Relaxed structures: In3Al2As2Sb3

One point defect at a time was put into In3Al2As2Sb3: As vacancy (next to 1 Al and 3 In); Sb-on-In antisite (next to 1 As and 3 Sb). The perfect cell has 30 atoms. Its lattice was held, and the atoms relaxed.

In3Al2As2Sb3 (Cm), relaxed in PBE (VASP):
{"group": "Cm", "cell": {"a": 7.697, "b": 4.444, "c": 18.359, "beta": 98.03}, "sites": [["Al", "2a", 0.1021, 0.5, 0.806], ["Al", "2a", 0.3997, 0, 0.1984], ["As", "2a", 0.0545, 0, 0.1627], ["As", "2a", 0.4449, 0, 0.3347], ["In", "2a", 0.0049, 0, 0.0154], ["In", "2a", 0.2, 0, 0.6005], ["In", "2a", 0.2938, 0.5, 0.3817], ["Sb", "2a", 0.151, 0.5, 0.9536], ["Sb", "2a", 0.2527, 0, 0.7578], ["Sb", "2a", 0.3462, 0.5, 0.5393]]}

A neutral As vacancy (next to 1 Al and 3 In) in In3Al2As2Sb3 (Cm), 30-atom cell, relaxed in PBE (VASP):
29
Lattice="0 7.6968 0 6.6656 3.8484 0 -2.2219 -1.2828 -18.1788" pbc="T T T"
Sb 2.189 1.288 -17.385
Sb 0.001 5.13 -17.366
Sb 4.433 5.098 -17.385
Al 2.212 1.281 -14.673
Al 0.001 5.129 -14.655
Al 4.44 5.119 -14.674
Sb -0.006 0.004 -13.762
Sb 2.225 3.837 -13.763
Sb 4.435 7.689 -13.784
In 2.203 3.844 -10.869
In -0.009 7.678 -10.869
In 4.474 7.71 -10.893
Sb -0.006 2.571 -9.674
Sb 2.224 6.411 -9.712
Sb 4.449 10.249 -9.676
In 1.975 6.268 -6.763
In 0.006 2.949 -6.71
In 4.774 10.076 -6.713
As 2.23 1.303 -6.196
As 4.468 5.127 -6.196
Al -0.016 5.121 -3.708
Al 4.439 5.127 -3.733
Al 2.218 8.975 -3.733
As 2.203 3.854 -3.057
As -0.003 7.675 -3.057
As 4.444 7.695 -3.046
In 2.181 3.861 -0.361
In -0.009 7.653 -0.36
In 4.454 7.702 -0.349

A neutral Sb-on-In antisite (next to 1 As and 3 Sb) in In3Al2As2Sb3 (Cm), 30-atom cell, spin-polarized, relaxed in PBE (VASP):
30
Lattice="0 7.6968 0 6.6656 3.8484 0 -2.2219 -1.2828 -18.1788" pbc="T T T"
Sb 2.194 1.267 -17.253
Sb 0.039 5.11 -17.256
Sb 4.445 5.176 -17.256
Al 2.223 1.283 -14.568
Al -0.006 5.127 -14.573
Al 4.437 5.128 -14.573
Sb -0.005 -0.003 -13.745
Sb 2.218 3.848 -13.728
Sb 4.441 7.694 -13.728
In -0.002 -0.001 -10.893
In 2.233 3.847 -10.866
In 4.448 7.707 -10.866
Sb 0.006 2.56 -9.806
Sb 4.457 2.573 -9.785
Sb 2.22 6.422 -9.806
In -0.007 2.552 -6.954
In 2.206 6.414 -6.954
In 4.45 2.569 -6.935
As 2.229 1.287 -6.126
As -0.002 5.11 -6.117
As 4.424 5.14 -6.117
Al 2.222 1.283 -3.66
Al -0.001 5.128 -3.656
Al 4.441 5.132 -3.656
As 0 0 -3.264
As 2.224 3.847 -2.978
As 4.444 7.699 -2.978
Sb 0.005 0.003 -0.328
In 2.226 3.847 -0.312
In 4.444 7.701 -0.312
